Computed properties of Ti2TaPd3SiGe2 (Pm)

Ti2TaPd3SiGe2 was built from Ti2TaPd3Ge3 (Amm2; itself made from TiPdGe by substitution) by replacing 33.3% of the Ge by Si in an ordered pattern.

We optimised the atoms and lattice with plane-wave r2SCAN in VASP, keeping the symmetry. We then ran PBE (GPAW) on the result. For comparison we relaxed it with PBEsol (VASP) and the machine-learned potential SevenNet-0.

Computing times, on virtual CPUs of a shared server
Method | k-points | One run
r2SCAN (VASP) | 9×6×6 | not given
r2SCAN (GPAW) | 9×6×6 | 5.7 min on 8 CPUs
PBEsol (VASP) | 9×6×6 | not given
PBE (GPAW) | 9×6×6 | 1.9 min on 8 CPUs
LAK (VASP) | 9×6×6 | not given
SevenNet-0 | n/a | under 1 s on 1 CPU
One run is the wall time to compute the 9-atom cell from scratch, at fixed geometry with those k-points, plus any analysis of its bands, orbitals and charges, which differs between methods.

The density of states is a broadened average over interpolated bands, and can be 20% or more from the value at the Fermi level itself. The k-mesh alone can make changes of about 3% in the density of states, so its trend here is hardly resolved.

data_Ti2TaPd3SiGe2
_symmetry_space_group_name_H-M 'Pm'
_symmetry_Int_Tables_number 6
_cell_length_a 6.498
_cell_length_b 3.774
_cell_length_c 6.504
_cell_angle_alpha 90
_cell_angle_beta 119.66
_cell_angle_gamma 90
loop_
_atom_site_label
_atom_site_fract_x
_atom_site_fract_y
_atom_site_fract_z
Ti1 0.5866 0 0.0024
Ti2 0.9923 0 0.581
Si1 0.6635 0.5 0.3336
Ge1 0.0041 0 0.0038
Ge2 0.3337 0.5 0.6646
Pd1 0.7492 0.5 0.7394
Pd2 0.2668 0.5 0.0044
Pd3 0.9856 0.5 0.2577
Ta1 0.4181 0 0.4131

Property | Method and value
Formation energy (eV/atom) | r2SCAN gives −0.657, PBEsol gives −0.698, SevenNet-0 gives −0.679
Volume per atom (Å³) | r2SCAN gives 15.40, PBEsol gives 15.11, SevenNet-0 gives 15.74
Bulk modulus (GPa) | SevenNet-0 gives 149
Density of states within 0.4 eV of E_F (states/eV per atom) | r2SCAN gives 0.52, PBEsol gives 0.57, PBE gives 0.59

It has no band gap in r2SCAN, and the states at the Fermi level are mainly Ti d and Pd d.

At 0 K, SevenNet-0 finds it unstable, with imaginary vibration in a supercell of 72 atoms (down to 26i cm⁻¹).